Relaxed structures: La3P2

In La3P2, a fraction x of the P atoms was replaced by As. Every composition used one cell of 10 atoms with 4 of these sites, and the atoms and the lattice relaxed.

La3P2 (C2/m), relaxed in r2SCAN:
{"group": "C2/m", "cell": {"a": 7.343, "b": 4.238, "c": 10.415, "beta": 90.24}, "sites": [["La", "2a", 0, 0, 0], ["La", "4i", 0.1685, 0.5, 0.3229], ["P", "4i", 0.1657, 0.5, 0.8274]]}

La3P2 (C2/m), relaxed in PBEsol:
{"group": "C2/m", "cell": {"a": 7.221, "b": 4.161, "c": 10.258, "beta": 90.11}, "sites": [["La", "2a", 0, 0, 0], ["La", "4i", 0.1671, 0.5, 0.3233], ["P", "4i", 0.1664, 0.5, 0.8274]]}

La3P2 (C2/m), relaxed in r2SCAN+D3(BJ)-ATM:
{"group": "C2/m", "cell": {"a": 7.309, "b": 4.219, "c": 10.351, "beta": 90.14}, "sites": [["La", "2a", 0, 0, 0], ["La", "4i", 0.1677, 0.5, 0.3246], ["P", "4i", 0.1661, 0.5, 0.8269]]}

La3P2 (C2/m), relaxed in HSE12:
{"group": "C2/m", "cell": {"a": 7.321, "b": 4.236, "c": 10.342, "beta": 90.18}, "sites": [["La", "2a", 0, 0, 0], ["La", "4i", 0.1685, 0.5, 0.3245], ["P", "4i", 0.1657, 0.5, 0.8271]]}

La3P2 (C2/m), relaxed in HSE06:
{"group": "C2/m", "cell": {"a": 7.319, "b": 4.232, "c": 10.351, "beta": 90.2}, "sites": [["La", "2a", 0, 0, 0], ["La", "4i", 0.1685, 0.5, 0.3236], ["P", "4i", 0.1657, 0.5, 0.8273]]}

La6AsP3 (Cm), relaxed in PBEsol:
{"group": "Cm", "cell": {"a": 21.767, "b": 4.184, "c": 7.266, "beta": 109.38}, "sites": [["As", "2a", 0.4128, 0, 0.7463], ["La", "2a", 0.001, 0.5, 0.4979], ["La", "2a", 0.0017, 0, 0.005], ["La", "2a", 0.1613, 0.5, 0.9931], ["La", "2a", 0.1621, 0, 0.4964], ["La", "2a", 0.3355, 0.5, 0.4936], ["La", "2a", 0.3375, 0, 0.013], ["P", "2a", 0.0862, 0, 0.7524], ["P", "2a", 0.0874, 0.5, 0.2543], ["P", "2a", 0.4144, 0.5, 0.2481]]}

La6AsP3 (Cm), relaxed in r2SCAN+D3(BJ)-ATM:
{"group": "Cm", "cell": {"a": 21.985, "b": 4.242, "c": 7.351, "beta": 109.45}, "sites": [["As", "2a", 0.4128, 0, 0.7462], ["La", "2a", 0.001, 0.5, 0.498], ["La", "2a", 0.0016, 0, 0.0047], ["La", "2a", 0.162, 0.5, 0.9936], ["La", "2a", 0.1627, 0, 0.4968], ["La", "2a", 0.3351, 0.5, 0.4947], ["La", "2a", 0.3369, 0, 0.0113], ["P", "2a", 0.0865, 0, 0.7526], ["P", "2a", 0.0875, 0.5, 0.2543], ["P", "2a", 0.414, 0.5, 0.2478]]}

La6AsP3 (Cm), relaxed in HSE06:
{"group": "Cm", "cell": {"a": 21.993, "b": 4.255, "c": 7.361, "beta": 109.4}, "sites": [["As", "2a", 0.4132, 0, 0.7471], ["La", "2a", 0.0009, 0.5, 0.4977], ["La", "2a", 0.0016, 0, 0.0049], ["La", "2a", 0.1614, 0.5, 0.9919], ["La", "2a", 0.1622, 0, 0.4954], ["La", "2a", 0.3357, 0.5, 0.4969], ["La", "2a", 0.3374, 0, 0.0122], ["P", "2a", 0.0862, 0, 0.7518], ["P", "2a", 0.0873, 0.5, 0.2536], ["P", "2a", 0.4141, 0.5, 0.2483]]}

La3AsP (C2/m), relaxed in PBEsol:
{"group": "C2/m", "cell": {"a": 21.785, "b": 4.21, "c": 7.313, "beta": 109.53}, "sites": [["As", "4i", 0.0886, 0.5, 0.2555], ["La", "2a", 0, 0, 0], ["La", "2d", 0, 0.5, 0.5], ["La", "4i", 0.1622, 0.5, 0.9857], ["La", "4i", 0.1651, 0, 0.509], ["P", "4i", 0.0854, 0, 0.7516]]}

La3AsP (C2/m), relaxed in r2SCAN+D3(BJ)-ATM:
{"group": "C2/m", "cell": {"a": 22.017, "b": 4.266, "c": 7.394, "beta": 109.58}, "sites": [["As", "4i", 0.0884, 0.5, 0.2554], ["La", "2a", 0, 0, 0], ["La", "2d", 0, 0.5, 0.5], ["La", "4i", 0.1628, 0.5, 0.9874], ["La", "4i", 0.1654, 0, 0.5075], ["P", "4i", 0.0859, 0, 0.7519]]}

La3AsP (C2/m), relaxed in HSE12:
{"group": "C2/m", "cell": {"a": 22.049, "b": 4.282, "c": 7.407, "beta": 109.57}, "sites": [["As", "4i", 0.0879, 0.5, 0.2546], ["La", "2a", 0, 0, 0], ["La", "2d", 0, 0.5, 0.5], ["La", "4i", 0.1622, 0.5, 0.9868], ["La", "4i", 0.1647, 0, 0.5055], ["P", "4i", 0.0858, 0, 0.7516]]}

La3AsP (C2/m), relaxed in HSE06:
{"group": "C2/m", "cell": {"a": 22.052, "b": 4.278, "c": 7.404, "beta": 109.51}, "sites": [["As", "4i", 0.0879, 0.5, 0.2545], ["La", "2a", 0, 0, 0], ["La", "2d", 0, 0.5, 0.5], ["La", "4i", 0.1621, 0.5, 0.9863], ["La", "4i", 0.1646, 0, 0.5055], ["P", "4i", 0.0858, 0, 0.7514]]}

La6As3P (Cm), relaxed in PBEsol:
{"group": "Cm", "cell": {"a": 21.839, "b": 4.234, "c": 7.346, "beta": 109.54}, "sites": [["As", "2a", 0.0884, 0.5, 0.2547], ["As", "2a", 0.4123, 0, 0.7455], ["As", "2a", 0.4137, 0.5, 0.2476], ["La", "2a", 0.0012, 0, 0.9977], ["La", "2a", 0.0018, 0.5, 0.505], ["La", "2a", 0.1627, 0.5, 0.9868], ["La", "2a", 0.1646, 0, 0.5068], ["La", "2a", 0.3339, 0.5, 0.4996], ["La", "2a", 0.3349, 0, 0.0034], ["P", "2a", 0.0865, 0, 0.7528]]}

La6As3P (Cm), relaxed in r2SCAN+D3(BJ)-ATM:
{"group": "Cm", "cell": {"a": 22.076, "b": 4.289, "c": 7.428, "beta": 109.59}, "sites": [["As", "2a", 0.0883, 0.5, 0.2547], ["As", "2a", 0.4123, 0, 0.7456], ["As", "2a", 0.4135, 0.5, 0.2475], ["La", "2a", 0.001, 0, 0.9979], ["La", "2a", 0.0016, 0.5, 0.5046], ["La", "2a", 0.1632, 0.5, 0.9885], ["La", "2a", 0.1649, 0, 0.5055], ["La", "2a", 0.3337, 0.5, 0.4997], ["La", "2a", 0.3346, 0, 0.0032], ["P", "2a", 0.0868, 0, 0.753]]}

La6As3P (Cm), relaxed in HSE06:
{"group": "Cm", "cell": {"a": 22.122, "b": 4.302, "c": 7.439, "beta": 109.52}, "sites": [["As", "2a", 0.0877, 0.5, 0.2537], ["As", "2a", 0.4126, 0, 0.7463], ["As", "2a", 0.4139, 0.5, 0.2482], ["La", "2a", 0.001, 0, 0.9976], ["La", "2a", 0.0016, 0.5, 0.5049], ["La", "2a", 0.1624, 0.5, 0.9874], ["La", "2a", 0.164, 0, 0.5033], ["La", "2a", 0.3346, 0.5, 0.5011], ["La", "2a", 0.3355, 0, 0.005], ["P", "2a", 0.0867, 0, 0.7526]]}

La3As2 (C2/m), relaxed in r2SCAN:
{"group": "C2/m", "cell": {"a": 7.495, "b": 4.334, "c": 10.488, "beta": 90.11}, "sites": [["As", "4i", 0.166, 0.5, 0.8255], ["La", "2a", 0, 0, 0], ["La", "4i", 0.1679, 0.5, 0.33]]}

La3As2 (C2/m), relaxed in PBEsol:
{"group": "C2/m", "cell": {"a": 7.38, "b": 4.26, "c": 10.309, "beta": 90.11}, "sites": [["As", "4i", 0.1662, 0.5, 0.825], ["La", "2a", 0, 0, 0], ["La", "4i", 0.1675, 0.5, 0.3314]]}

La3As2 (C2/m), relaxed in r2SCAN+D3(BJ)-ATM:
{"group": "C2/m", "cell": {"a": 7.463, "b": 4.313, "c": 10.42, "beta": 90.08}, "sites": [["As", "4i", 0.1663, 0.5, 0.8249], ["La", "2a", 0, 0, 0], ["La", "4i", 0.1675, 0.5, 0.3317]]}

La3As2 (C2/m), relaxed in HSE06:
{"group": "C2/m", "cell": {"a": 7.475, "b": 4.326, "c": 10.453, "beta": 90.11}, "sites": [["As", "4i", 0.166, 0.5, 0.8257], ["La", "2a", 0, 0, 0], ["La", "4i", 0.1681, 0.5, 0.3296]]}
